Relaxed structures: ZrVSiGe

In ZrVSiGe, every V atom was replaced by Nb or Hf. Each began in the structure of ZrVSiGe, and the atoms and the lattice relaxed within its symmetry.

ZrHfSiGe (Pmm2), held on the lattice of ZrVSiGe, relaxed in LDA (GPAW):
{"group": "Pmm2", "cell": {"a": 3.583, "b": 7.248, "c": 4.803}, "sites": [["Ge", "2h", 0.5, 0.2504, 0.0374], ["Hf", "1b", 0, 0.5, 0.9988], ["Hf", "1c", 0.5, 0, 0.5995], ["Si", "2g", 0, 0.2494, 0.5648], ["Zr", "1a", 0, 0, 0.1067], ["Zr", "1d", 0.5, 0.5, 0.4966]]}
